Relaxed structures: Y3AuAl3Ge2

In Y3AuAl3Ge2, one Y atom in 9 was replaced by Sr, Lu or Hf. All runs used one cell of 27 atoms, in which the atoms and the lattice relaxed.

Y3AuAl3Ge2 (P31m), relaxed in r2SCAN:
{"group": "P31m", "cell": {"a": 7.043, "c": 4.249}, "sites": [["Al", "3c", 0, 0.2354, 0.5], ["Au", "1a", 0, 0, 0.9998], ["Ge", "2b", "1/3", "2/3", 0.4999], ["Y", "3c", 0, 0.5858, 0.0001]]}

Y3AuAl3Ge2 (P31m), relaxed in PBEsol:
{"group": "P31m", "cell": {"a": 6.983, "c": 4.219}, "sites": [["Al", "3c", 0, 0.2377, 0.4999], ["Au", "1a", 0, 0, 0.9996], ["Ge", "2b", "1/3", "2/3", 0.5], ["Y", "3c", 0, 0.5848, 0.0002]]}

Y3AuAl3Ge2 (P31m), relaxed in r2SCAN+D3(BJ)-ATM:
{"group": "P31m", "cell": {"a": 7.01, "c": 4.237}, "sites": [["Al", "3c", 0, 0.2358, 0.5], ["Au", "1a", 0, 0, 0.9997], ["Ge", "2b", "1/3", "2/3", 0.4999], ["Y", "3c", 0, 0.5852, 0.0001]]}

Y3AuAl3Ge2 (P31m), relaxed in HSE06:
{"group": "P31m", "cell": {"a": 7.035, "c": 4.253}, "sites": [["Al", "3c", 0, 0.7639, 0.4999], ["Au", "1a", 0, 0, 0], ["Ge", "2b", "1/3", "2/3", 0.5001], ["Y", "3c", 0, 0.4144, 0]]}

Sr substituting for Y in Y3AuAl3Ge2 (P31m), 1 in 9, relaxed in r2SCAN:
27
Lattice="7.0692 -0.0097 4.2743 -3.545 6.1401 4.2775 -3.5262 -6.127 4.2743" pbc="T T T"
Al -0.818 -1.448 2.114
Al 1.663 -0.016 2.114
Al -0.818 1.417 2.199
Y -2.053 -3.578 4.269
Y 1.473 -2.552 4.259
Y -2.92 0.003 4.293
Au 0.025 -0.044 4.277
Y 4.125 -0.011 4.269
Y 1.457 2.531 4.293
Y -2.089 3.618 4.282
Ge -0.042 -4.129 6.381
Ge -3.479 -2.027 6.448
Ge 3.596 -2.028 6.381
Al -0.88 -1.409 6.426
Al 1.66 0.057 6.426
Al -0.831 1.439 6.402
Ge 3.495 2 6.448
Ge -3.546 2.067 6.406
Ge -0.018 4.104 6.406
Au 3.513 -6.085 8.547
Y -2.921 0.018 8.538
Y 1.445 2.539 8.538
Sr 1.501 -2.6 8.553
Au 0.003 -0.005 8.554
Al -0.824 1.428 10.643
Al -0.864 -1.422 10.706
Al 1.663 0.037 10.706

Sr substituting for Y in Y3AuAl3Ge2 (P31m), 1 in 9, relaxed in PBEsol:
27
Lattice="7.0104 0.0009 4.2456 -3.5056 6.072 4.2475 -3.506 -6.0708 4.2456" pbc="T T T"
Al -0.821 -1.444 2.1
Al 1.661 -0.011 2.1
Al -0.822 1.424 2.176
Y -2.039 -3.54 4.239
Y 1.459 -2.528 4.233
Au 0.017 -0.03 4.245
Y 4.085 -0.004 4.239
Y -2.903 -0.005 4.262
Y 1.456 2.512 4.262
Y -2.058 3.565 4.255
Ge -0.045 -4.079 6.339
Ge 3.555 -2.001 6.339
Ge -3.462 -2.014 6.404
Al -0.867 -1.421 6.381
Al 1.664 0.041 6.381
Al -0.829 1.435 6.359
Ge -3.509 2.037 6.364
Ge 3.475 1.991 6.404
Ge -0.01 4.057 6.364
Au 3.48 -6.027 8.487
Sr 1.485 -2.572 8.494
Y -2.905 0.008 8.483
Au -0.004 0.006 8.495
Y 1.445 2.52 8.483
Al -0.863 -1.429 10.63
Al 1.668 0.033 10.63
Al -0.826 1.43 10.575

Sr substituting for Y in Y3AuAl3Ge2 (P31m), 1 in 9, relaxed in r2SCAN+D3(BJ)-ATM:
27
Lattice="7.0353 -0.0082 4.2628 -3.5264 6.1079 4.2655 -3.5105 -6.0968 4.2628" pbc="T T T"
Al -0.814 -1.443 2.108
Al 1.657 -0.016 2.108
Al -0.817 1.415 2.192
Y 1.467 -2.542 4.246
Y -2.042 -3.556 4.256
Y -2.912 0.001 4.281
Au 0.024 -0.041 4.265
Y 4.1 -0.009 4.256
Y 1.455 2.522 4.281
Y -2.075 3.594 4.271
Ge -0.041 -4.104 6.363
Ge -3.466 -2.019 6.43
Ge 3.575 -2.016 6.363
Al -0.875 -1.407 6.409
Al 1.656 0.054 6.409
Al -0.827 1.433 6.385
Ge 3.482 1.992 6.43
Ge -3.528 2.055 6.388
Ge -0.016 4.083 6.388
Au 3.495 -6.053 8.525
Sr 1.496 -2.591 8.53
Y -2.912 0.016 8.515
Au 0.004 -0.007 8.53
Y 1.442 2.53 8.515
Al -0.822 1.423 10.614
Al -0.859 -1.419 10.677
Al 1.658 0.035 10.677

Sr substituting for Y in Y3AuAl3Ge2 (P31m), 1 in 9, relaxed in HSE06:
27
Lattice="7.0648 -0.0004 4.2793 -3.5341 6.1213 4.2816 -3.5321 -6.1184 4.2793" pbc="T T T"
Al -0.818 -1.45 2.117
Al 1.665 -0.016 2.117
Al -0.82 1.421 2.195
Y -2.058 -3.573 4.274
Y 1.469 -2.544 4.26
Y -2.921 -0.005 4.298
Au 0.02 -0.034 4.282
Y 4.123 -0.005 4.274
Y 1.465 2.527 4.298
Y -2.077 3.598 4.293
Ge -0.045 -4.114 6.388
Ge 3.585 -2.018 6.388
Al -0.883 -1.417 6.435
Al 1.668 0.056 6.435
Al -0.828 1.434 6.411
Ge -3.542 2.058 6.414
Ge -0.012 4.096 6.414
Ge -3.487 -2.03 6.455
Ge 3.502 2.005 6.455
Y -2.923 0.011 8.547
Y 1.452 2.537 8.547
Au 3.509 -6.077 8.551
Sr 1.497 -2.593 8.561
Au -0.002 0.003 8.567
Al -0.87 -1.429 10.715
Al 1.673 0.039 10.715
Al -0.827 1.432 10.659

Lu substituting for Y in Y3AuAl3Ge2 (P31m), 1 in 9, relaxed in r2SCAN:
27
Lattice="7.019 -0.0164 4.2415 -3.5234 6.1028 4.2411 -3.4953 -6.0868 4.2415" pbc="T T T"
Al -0.838 -1.428 2.124
Al 1.655 0.012 2.124
Al -0.833 1.442 2.106
Y -2.066 -3.563 4.245
Y 1.452 -2.515 4.222
Y -2.921 0.009 4.235
Au -0.005 0.009 4.243
Y 4.119 0.008 4.245
Y 1.453 2.534 4.235
Au -3.506 6.073 4.236
Y -2.058 3.564 4.262
Ge 0.026 -4.041 6.366
Ge -3.531 -2.023 6.353
Ge 3.487 -2.043 6.366
Al -0.833 -1.435 6.355
Al 1.659 0.004 6.355
Al -0.824 1.427 6.378
Ge -3.525 2.035 6.366
Ge 3.518 2.047 6.353
Ge 0 4.071 6.366
Lu 1.466 -2.54 8.483
Au 0.044 -0.077 8.483
Y -2.895 0.016 8.486
Y 1.434 2.515 8.486
Al -0.832 -1.438 10.608
Al 1.661 0.002 10.608
Al -0.828 1.434 10.603

Lu substituting for Y in Y3AuAl3Ge2 (P31m), 1 in 9, relaxed in PBEsol:
27
Lattice="6.9606 -0.0153 4.2116 -3.4932 6.0505 4.2111 -3.4671 -6.0357 4.2116" pbc="T T T"
Al -0.838 -1.432 2.107
Al 1.659 0.01 2.107
Al -0.833 1.443 2.093
Y -2.043 -3.526 4.215
Y 1.441 -2.496 4.194
Y -2.906 0.007 4.207
Au -0.007 0.013 4.211
Y 4.075 0.006 4.215
Y 1.446 2.52 4.207
Y -2.038 3.529 4.231
Au -3.481 6.029 4.207
Ge 0.025 -4.009 6.32
Ge -3.499 -2.007 6.311
Ge 3.46 -2.026 6.32
Al -0.835 -1.436 6.308
Al 1.661 0.005 6.308
Al -0.826 1.43 6.334
Ge -3.494 2.02 6.321
Ge 3.487 2.027 6.311
Ge -0.002 4.036 6.321
Lu 1.46 -2.528 8.424
Au 0.044 -0.076 8.422
Y -2.877 0.016 8.426
Y 1.425 2.499 8.426
Al -0.83 -1.441 10.535
Al 1.663 -0.001 10.535
Al -0.827 1.433 10.523

Lu substituting for Y in Y3AuAl3Ge2 (P31m), 1 in 9, relaxed in r2SCAN+D3(BJ)-ATM:
27
Lattice="6.9856 -0.0158 4.2301 -3.5062 6.0729 4.2296 -3.4791 -6.0576 4.2301" pbc="T T T"
Al -0.835 -1.423 2.118
Al 1.65 0.011 2.118
Al -0.83 1.437 2.1
Y -2.054 -3.542 4.234
Y 1.447 -2.507 4.211
Y -2.913 0.008 4.224
Au -0.006 0.01 4.231
Y 4.094 0.008 4.234
Y 1.449 2.527 4.224
Au -3.49 6.044 4.225
Y -2.045 3.542 4.251
Ge 0.025 -4.022 6.349
Ge -3.515 -2.014 6.336
Ge 3.47 -2.033 6.349
Al -0.83 -1.43 6.337
Al 1.654 0.004 6.337
Ge -3.508 2.025 6.349
Ge 3.501 2.037 6.336
Ge 0 4.05 6.349
Al -0.821 1.422 6.361
Lu 1.462 -2.531 8.46
Au 0.044 -0.075 8.459
Y -2.886 0.015 8.463
Y 1.43 2.507 8.463
Al -0.828 -1.433 10.579
Al 1.655 0.001 10.579
Al -0.825 1.429 10.574

Lu substituting for Y in Y3AuAl3Ge2 (P31m), 1 in 9, relaxed in HSE06:
27
Lattice="7.0151 -0.0154 4.2479 -3.5206 6.0978 4.2474 -3.4942 -6.083 4.2479" pbc="T T T"
Al -0.836 -1.432 2.126
Al 1.658 0.008 2.126
Al -0.832 1.441 2.116
Y 1.451 -2.514 4.228
Y -2.921 0.008 4.243
Y 1.454 2.533 4.243
Au -3.508 6.076 4.243
Y -2.062 -3.558 4.25
Au -0.004 0.008 4.25
Y 4.113 0.006 4.25
Y -2.057 3.563 4.268
Ge 0.021 -4.043 6.371
Ge -3.524 -2.023 6.366
Ge 3.491 -2.04 6.371
Al -0.838 -1.436 6.365
Al 1.663 0.007 6.365
Al -0.825 1.43 6.386
Ge -3.522 2.035 6.375
Ge 3.513 2.04 6.366
Ge -0.001 4.067 6.375
Lu 1.467 -2.541 8.495
Au 0.04 -0.07 8.496
Y -2.897 0.014 8.497
Y 1.436 2.516 8.497
Al -0.835 -1.44 10.626
Al 1.664 0.003 10.626
Al -0.828 1.434 10.614

Hf substituting for Y in Y3AuAl3Ge2 (P31m), 1 in 9, relaxed in r2SCAN:
27
Lattice="7.0058 -0.0235 4.2077 -3.5236 6.1031 4.2084 -3.4825 -6.0789 4.2077" pbc="T T T"
Al -0.839 1.453 2.031
Al -0.849 -1.415 2.125
Al 1.65 0.027 2.125
Y -2.077 -3.569 4.217
Y 1.452 -2.516 4.19
Y -2.912 0.02 4.178
Au -0.006 0.01 4.231
Y 4.13 0.014 4.217
Y 1.438 2.532 4.178
Y -2.044 3.541 4.23
Au -3.469 6.009 4.199
Ge 0.064 -4.009 6.344
Ge 3.44 -2.06 6.344
Ge -3.57 -2.017 6.271
Al -0.804 -1.46 6.309
Al 1.667 -0.034 6.309
Al -0.827 1.433 6.329
Ge -3.52 2.018 6.32
Ge 3.532 2.084 6.271
Ge 0.012 4.057 6.32
Hf 1.436 -2.487 8.411
Y -2.904 0.019 8.439
Au 0.028 -0.049 8.403
Y 1.436 2.524 8.439
Al -0.816 -1.445 10.501
Al 1.659 -0.016 10.501
Al -0.837 1.45 10.577

Hf substituting for Y in Y3AuAl3Ge2 (P31m), 1 in 9, relaxed in PBEsol:
27
Lattice="6.9464 -0.0311 4.1775 -3.5001 6.0624 4.1775 -3.4463 -6.0313 4.1775" pbc="T T T"
Al -0.837 1.449 2.02
Al -0.844 -1.426 2.109
Al 1.658 0.018 2.109
Y -2.049 -3.537 4.187
Y 1.445 -2.503 4.164
Y -2.896 0.026 4.15
Au -0.005 0.009 4.194
Y 4.087 0.006 4.187
Y 1.425 2.521 4.15
Y -2.029 3.514 4.195
Au -3.449 5.974 4.171
Ge -3.53 -2 6.224
Ge 3.497 2.057 6.224
Ge 0.066 -3.985 6.3
Ge 3.418 -2.049 6.3
Al -0.813 -1.455 6.26
Al 1.666 -0.023 6.26
Al -0.83 1.437 6.284
Ge -3.492 2.014 6.274
Ge 0.002 4.031 6.274
Au 0.031 -0.053 8.343
Hf 1.431 -2.478 8.351
Y -2.885 0.024 8.375
Y 1.422 2.51 8.375
Al -0.814 -1.448 10.427
Al 1.661 -0.019 10.427
Al -0.835 1.446 10.494

Hf substituting for Y in Y3AuAl3Ge2 (P31m), 1 in 9, relaxed in r2SCAN+D3(BJ)-ATM:
27
Lattice="6.9725 -0.0254 4.1955 -3.5083 6.0765 4.1956 -3.4643 -6.051 4.1955" pbc="T T T"
Al -0.835 1.447 2.022
Al -0.844 -1.412 2.12
Al 1.645 0.025 2.12
Y -2.065 -3.551 4.204
Y 1.45 -2.512 4.179
Y -2.902 0.021 4.165
Au -0.005 0.008 4.218
Y 4.107 0.013 4.204
Y 1.433 2.524 4.165
Y -2.031 3.519 4.218
Au -3.45 5.975 4.187
Ge 0.063 -3.993 6.326
Ge 3.427 -2.051 6.326
Ge -3.551 -2.006 6.252
Al -0.801 -1.455 6.291
Al 1.661 -0.034 6.291
Al -0.825 1.429 6.308
Ge -3.503 2.009 6.302
Ge 3.513 2.072 6.252
Ge 0.012 4.038 6.302
Hf 1.428 -2.474 8.385
Y -2.898 0.018 8.415
Au 0.021 -0.037 8.378
Y 1.434 2.518 8.415
Al -0.812 -1.439 10.468
Al 1.653 -0.016 10.468
Al -0.834 1.445 10.549

Hf substituting for Y in Y3AuAl3Ge2 (P31m), 1 in 9, relaxed in HSE06:
27
Lattice="6.9947 -0.0314 4.2127 -3.5245 6.1046 4.2126 -3.4702 -6.0733 4.2127" pbc="T T T"
Al -0.836 1.448 2.039
Al -0.85 -1.418 2.129
Al 1.653 0.027 2.129
Y -2.069 -3.566 4.221
Y 1.458 -2.526 4.198
Y -2.906 0.028 4.18
Au 0.002 -0.004 4.241
Y 4.123 0.009 4.221
Y 1.429 2.53 4.18
Y -2.046 3.544 4.231
Au -3.469 6.008 4.205
Ge -3.56 -2.011 6.277
Al -0.81 -1.464 6.314
Al 1.673 -0.03 6.314
Al -0.831 1.44 6.331
Ge -3.514 2.02 6.327
Ge 3.521 2.077 6.277
Ge 0.008 4.053 6.327
Ge 0.067 -4.011 6.354
Ge 3.44 -2.063 6.354
Hf 1.434 -2.483 8.423
Au 0.025 -0.044 8.403
Y -2.904 0.022 8.452
Y 1.433 2.526 8.452
Al -0.819 -1.443 10.512
Al 1.659 -0.012 10.512
Al -0.835 1.446 10.586
